CaPtAl (P-62m)

The starting structure is a calculated one from the Open Quantum Materials Database.

How was it computed?
Our DFT code relaxed the cell in PBEsol, with our DFT code's soft PAW datasets, plane waves to 420 eV, Gaussian smearing of 0.1 eV. A copy was also relaxed with the hybrid HSE06 (our DFT code) and the machine-learned potential PET-OMAD-S.

Computing times, on virtual CPUs of a shared Intel Xeon server
Method | k-points | One run
PBEsol (our DFT code) | 6×6×8 | 36 s on 1 CPU
rSCAN (VASP) | 6×6×8 | not given
HSE12s (our DFT code) | 6×6×8 | 90 s on 8 CPUs
HSE06 (our DFT code) | 6×6×8 | 1.7 min on 8 CPUs
PET-OMAD-S | n/a | under 1 s on 1 CPU
One run is the wall time to compute the 9-atom cell from scratch, at fixed geometry with those k-points, plus any analysis of its bands, orbitals and charges, which differs between methods.

The resistivity is only the part that phonons cause in a perfect, ordered crystal, by the Boltzmann equation with harmonic phonons and no thermal expansion. In tests, half of 74 compounds measured 1.1 to 2 times r2SCAN's value, or 1.2 to 2.1 times PBEsol's, in part from their defects. A quarter measured more, carbides often several times as much, and a few about a third less than was computed. Spin-orbit coupling is left out, and can matter with Pt: in tests with Ta, W, Re, Ir and Pt, leaving it out put the resistivity 4 to 36% low. The mean over directions is the inverse of the mean conductivity, and is near a polycrystal's value. HSE06 tends to make a metal's bands too wide and its moments too large, so a GGA is often nearer to measurement.

Where are the atoms?
The crystal is hexagonal (P-62m). Its primitive cell in extended XYZ format, in Å:
9
Lattice="6.8282 0 0 -3.4141 5.9134 0 0 0 4.301" pbc="T T T"
Al -0.81 1.404 2.151
Al 1.621 0 2.151
Al 2.604 4.51 2.151
Ca -1.984 3.436 0
Ca 3.967 0 0
Ca 1.431 2.478 0
Pt 0 0 0
Pt 3.414 1.971 2.151
Pt 0 3.942 2.151

What does the calculation predict?
Method | Formation energy (eV/atom) | Volume per atom (Å³) | Resistivity from phonons at 300 K (mean over directions), in μΩ cm | Bulk modulus (GPa)
PBEsol | −0.894 | 19.30 | 23.6 | 93
HSE06 | −0.971 | 19.79 | n/a | 89
PET-OMAD-S | −0.895 | 19.24 | n/a | 91

It has no band gap in PBEsol. It has none in HSE12s or HSE06 either.

What is known of its stability?
At 0 K, PBEsol finds no imaginary vibration in a supercell of 108 atoms.